Relaxed structures: InBiTe2

In InBiTe2, one In atom in 7 was replaced by Cd, Hg or Tl. All runs used one cell of 28 atoms, in which the atoms and the lattice relaxed.

InBiTe2 (R3m), relaxed in PBE0-1/3+SOC (our DFT code):
{"group": "R3m", "cell": {"a": 4.421, "c": 24.574}, "sites": [["Bi", "3a", 0, 0, 0.9994], ["In", "3a", 0, 0, 0.824], ["Te", "3a", 0, 0, 0.4134], ["Te", "3a", 0, 0, 0.5952]]}

InBiTe2 (R3m), relaxed in LDA (CP2K):
{"group": "R3m", "cell": {"a": 4.354, "c": 23.76}, "sites": [["Bi", "3a", 0, 0, 0.9996], ["In", "3a", 0, 0, 0.1695], ["Te", "3a", 0, 0, 0.4116], ["Te", "3a", 0, 0, 0.5874]]}

Cd substituting for In in InBiTe2 (R3m), 1 in 7, relaxed in r2SCAN (our DFT code):
{"group": "R3", "cell": {"a": 11.752, "c": 24.353}, "sites": [["Bi", "3a", 0, 0, 0.5709], ["Bi", "9b", 0.0486, 0.8096, 0.2381], ["Bi", "9b", 0.1402, 0.4267, 0.5715], ["Cd", "3a", 0, 0, 0.397], ["In", "9b", 0.0457, 0.8087, 0.0646], ["In", "9b", 0.142, 0.4274, 0.3983], ["Te", "3a", 0, 0, 0.1653], ["Te", "3a", 0, 0, 0.9821], ["Te", "9b", 0.0478, 0.8102, 0.6502], ["Te", "9b", 0.0478, 0.8097, 0.8318], ["Te", "9b", 0.1469, 0.4326, 0.9852], ["Te", "9b", 0.1472, 0.433, 0.163]]}

Cd substituting for In in InBiTe2 (R3m), 1 in 7, relaxed in PBEsol (our DFT code):
{"group": "R3", "cell": {"a": 11.545, "c": 23.779}, "sites": [["Bi", "3a", 0, 0, 0.2856], ["Bi", "9b", 0.0494, 0.8098, 0.9527], ["Bi", "9b", 0.1389, 0.4264, 0.2864], ["Cd", "3a", 0, 0, 0.1167], ["In", "9b", 0.0451, 0.8086, 0.784], ["In", "9b", 0.142, 0.4276, 0.1174], ["Te", "3a", 0, 0, 0.6962], ["Te", "3a", 0, 0, 0.8741], ["Te", "9b", 0.0471, 0.8097, 0.5408], ["Te", "9b", 0.0478, 0.8107, 0.3644], ["Te", "9b", 0.1475, 0.4329, 0.8719], ["Te", "9b", 0.1479, 0.4338, 0.6994]]}

Cd substituting for In in InBiTe2 (R3m), 1 in 7, relaxed in HSE06 (our DFT code):
{"group": "R3", "cell": {"a": 11.721, "c": 24.295}, "sites": [["Bi", "3a", 0, 0, 0.2848], ["Bi", "9b", 0.049, 0.8104, 0.9527], ["Bi", "9b", 0.1417, 0.4266, 0.2857], ["Cd", "3a", 0, 0, 0.1108], ["In", "9b", 0.0464, 0.8089, 0.7804], ["In", "9b", 0.1427, 0.4278, 0.1142], ["Te", "3a", 0, 0, 0.6948], ["Te", "3a", 0, 0, 0.8795], ["Te", "9b", 0.0478, 0.81, 0.3631], ["Te", "9b", 0.048, 0.8096, 0.5463], ["Te", "9b", 0.1469, 0.433, 0.6982], ["Te", "9b", 0.147, 0.433, 0.8772]]}

Cd substituting for In in InBiTe2 (R3m), 1 in 7, relaxed in LDA (CP2K):
{"group": "R3", "cell": {"a": 11.485, "c": 23.609}, "sites": [["Bi", "3a", 0, 0, 0.7142], ["Bi", "9b", 0.0463, 0.2398, 0.3801], ["Bi", "9b", 0.1432, 0.716, 0.7136], ["Cd", "3a", 0, 0, 0.8837], ["In", "9b", 0.0479, 0.2391, 0.5492], ["In", "9b", 0.1421, 0.7122, 0.8826], ["Te", "3a", 0, 0, 0.127], ["Te", "3a", 0, 0, 0.3027], ["Te", "9b", 0.0474, 0.2338, 0.9669], ["Te", "9b", 0.048, 0.2345, 0.7953], ["Te", "9b", 0.1432, 0.7143, 0.127], ["Te", "9b", 0.144, 0.7144, 0.3016]]}

Hg substituting for In in InBiTe2 (R3m), 1 in 7, relaxed in r2SCAN (our DFT code):
{"group": "R3", "cell": {"a": 11.738, "c": 24.611}, "sites": [["Bi", "3a", 0, 0, 0.858], ["Bi", "9b", 0.0424, 0.238, 0.5232], ["Bi", "9b", 0.1419, 0.7135, 0.8578], ["Hg", "3a", 0, 0, 0.0259], ["In", "9b", 0.0487, 0.2405, 0.6988], ["In", "9b", 0.141, 0.7153, 0.033], ["Te", "3a", 0, 0, 0.2625], ["Te", "3a", 0, 0, 0.4436], ["Te", "9b", 0.0479, 0.2406, 0.1124], ["Te", "9b", 0.0483, 0.2385, 0.929], ["Te", "9b", 0.143, 0.7163, 0.2637], ["Te", "9b", 0.1436, 0.7143, 0.4444]]}

Hg substituting for In in InBiTe2 (R3m), 1 in 7, relaxed in PBEsol (our DFT code):
{"group": "R3", "cell": {"a": 11.557, "c": 23.796}, "sites": [["Bi", "3a", 0, 0, 0.7155], ["Bi", "9b", 0.0437, 0.2389, 0.38], ["Bi", "9b", 0.1434, 0.7159, 0.714], ["Hg", "3a", 0, 0, 0.8834], ["In", "9b", 0.0483, 0.2393, 0.5493], ["In", "9b", 0.1415, 0.7135, 0.8834], ["Te", "3a", 0, 0, 0.126], ["Te", "3a", 0, 0, 0.3017], ["Te", "9b", 0.0475, 0.2379, 0.9686], ["Te", "9b", 0.0483, 0.2385, 0.7925], ["Te", "9b", 0.1424, 0.7146, 0.1267], ["Te", "9b", 0.1443, 0.7147, 0.3023]]}

Hg substituting for In in InBiTe2 (R3m), 1 in 7, relaxed in HSE06 (our DFT code):
{"group": "R3", "cell": {"a": 11.686, "c": 24.499}, "sites": [["Bi", "3a", 0, 0, 0.2848], ["Bi", "9b", 0.0471, 0.8084, 0.9517], ["Bi", "9b", 0.1381, 0.4284, 0.2865], ["Hg", "3a", 0, 0, 0.1165], ["In", "9b", 0.0489, 0.8083, 0.7789], ["In", "9b", 0.1421, 0.4266, 0.1131], ["Te", "3a", 0, 0, 0.6975], ["Te", "3a", 0, 0, 0.8797], ["Te", "9b", 0.0481, 0.81, 0.3637], ["Te", "9b", 0.0495, 0.8098, 0.5452], ["Te", "9b", 0.1412, 0.427, 0.696], ["Te", "9b", 0.1432, 0.4287, 0.8798]]}

Hg substituting for In in InBiTe2 (R3m), 1 in 7, relaxed in LDA (CP2K):
{"group": "R3", "cell": {"a": 11.497, "c": 23.611}, "sites": [["Bi", "3a", 0, 0, 0.7152], ["Bi", "9b", 0.0437, 0.2388, 0.3797], ["Bi", "9b", 0.1434, 0.7162, 0.7139], ["Hg", "3a", 0, 0, 0.8843], ["In", "9b", 0.0483, 0.2392, 0.5493], ["In", "9b", 0.1414, 0.7135, 0.8832], ["Te", "3a", 0, 0, 0.1269], ["Te", "3a", 0, 0, 0.3009], ["Te", "9b", 0.0476, 0.2381, 0.9679], ["Te", "9b", 0.0482, 0.2382, 0.7933], ["Te", "9b", 0.1425, 0.7149, 0.1276], ["Te", "9b", 0.1442, 0.7147, 0.3016]]}

Tl substituting for In in InBiTe2 (R3m), 1 in 7, relaxed in r2SCAN (our DFT code) (doubtful):
{"group": "R3", "cell": {"a": 11.81, "c": 24.876}, "sites": [["Bi", "3a", 0, 0, 0.286], ["Bi", "9b", 0.0458, 0.809, 0.9524], ["Bi", "9b", 0.1437, 0.4291, 0.2854], ["In", "9b", 0.0486, 0.81, 0.7749], ["In", "9b", 0.142, 0.4283, 0.1082], ["Te", "3a", 0, 0, 0.6977], ["Te", "3a", 0, 0, 0.8824], ["Te", "9b", 0.0472, 0.8091, 0.3645], ["Te", "9b", 0.0482, 0.81, 0.5488], ["Te", "9b", 0.1412, 0.4266, 0.6968], ["Te", "9b", 0.1425, 0.4279, 0.8829], ["Tl", "3a", 0, 0, 0.1152]]}

Tl substituting for In in InBiTe2 (R3m), 1 in 7, relaxed in PBEsol (our DFT code):
{"group": "R3", "cell": {"a": 11.632, "c": 23.925}, "sites": [["Bi", "3a", 0, 0, 0.2854], ["Bi", "9b", 0.0468, 0.8096, 0.9528], ["Bi", "9b", 0.1448, 0.4294, 0.2857], ["In", "9b", 0.0479, 0.8093, 0.7826], ["In", "9b", 0.1427, 0.4287, 0.1159], ["Te", "3a", 0, 0, 0.6981], ["Te", "3a", 0, 0, 0.8755], ["Te", "9b", 0.0473, 0.8098, 0.3637], ["Te", "9b", 0.0478, 0.8094, 0.542], ["Te", "9b", 0.1402, 0.4254, 0.8764], ["Te", "9b", 0.1403, 0.4261, 0.6967], ["Tl", "3a", 0, 0, 0.1173]]}

Tl substituting for In in InBiTe2 (R3m), 1 in 7, relaxed in HSE06 (our DFT code):
{"group": "R3", "cell": {"a": 11.778, "c": 24.691}, "sites": [["Bi", "3a", 0, 0, 0.2859], ["Bi", "9b", 0.0461, 0.8091, 0.9524], ["Bi", "9b", 0.1438, 0.4291, 0.2854], ["In", "9b", 0.0484, 0.81, 0.7774], ["In", "9b", 0.1423, 0.4287, 0.1107], ["Te", "3a", 0, 0, 0.6964], ["Te", "3a", 0, 0, 0.8816], ["Te", "9b", 0.0473, 0.8091, 0.363], ["Te", "9b", 0.0482, 0.8099, 0.5481], ["Te", "9b", 0.1411, 0.4267, 0.6955], ["Te", "9b", 0.1421, 0.4276, 0.8822], ["Tl", "3a", 0, 0, 0.1153]]}

Tl substituting for In in InBiTe2 (R3m), 1 in 7, relaxed in PBE0-1/3+SOC (our DFT code):
{"group": "R3", "cell": {"a": 11.72, "c": 24.592}, "sites": [["Bi", "3a", 0, 0, 0.285], ["Bi", "9b", 0.0461, 0.8092, 0.9521], ["Bi", "9b", 0.1437, 0.4291, 0.285], ["In", "9b", 0.0481, 0.8097, 0.7761], ["In", "9b", 0.1424, 0.4287, 0.1094], ["Te", "3a", 0, 0, 0.6991], ["Te", "3a", 0, 0, 0.8809], ["Te", "9b", 0.0471, 0.8094, 0.3654], ["Te", "9b", 0.0484, 0.8098, 0.5474], ["Te", "9b", 0.1405, 0.426, 0.6981], ["Te", "9b", 0.1415, 0.4267, 0.8815], ["Tl", "3a", 0, 0, 0.1133]]}

Tl substituting for In in InBiTe2 (R3m), 1 in 7, relaxed in LDA (CP2K):
{"group": "R3", "cell": {"a": 11.543, "c": 23.787}, "sites": [["Bi", "3a", 0, 0, 0.7144], ["Bi", "9b", 0.0484, 0.2372, 0.3808], ["Bi", "9b", 0.1429, 0.7136, 0.7138], ["In", "9b", 0.0475, 0.2381, 0.5509], ["In", "9b", 0.1425, 0.7146, 0.8842], ["Te", "3a", 0, 0, 0.1255], ["Te", "3a", 0, 0, 0.3009], ["Te", "9b", 0.0477, 0.2408, 0.9691], ["Te", "9b", 0.0481, 0.2414, 0.7912], ["Te", "9b", 0.1427, 0.7144, 0.1257], ["Te", "9b", 0.1431, 0.7141, 0.302], ["Tl", "3a", 0, 0, 0.8829]]}
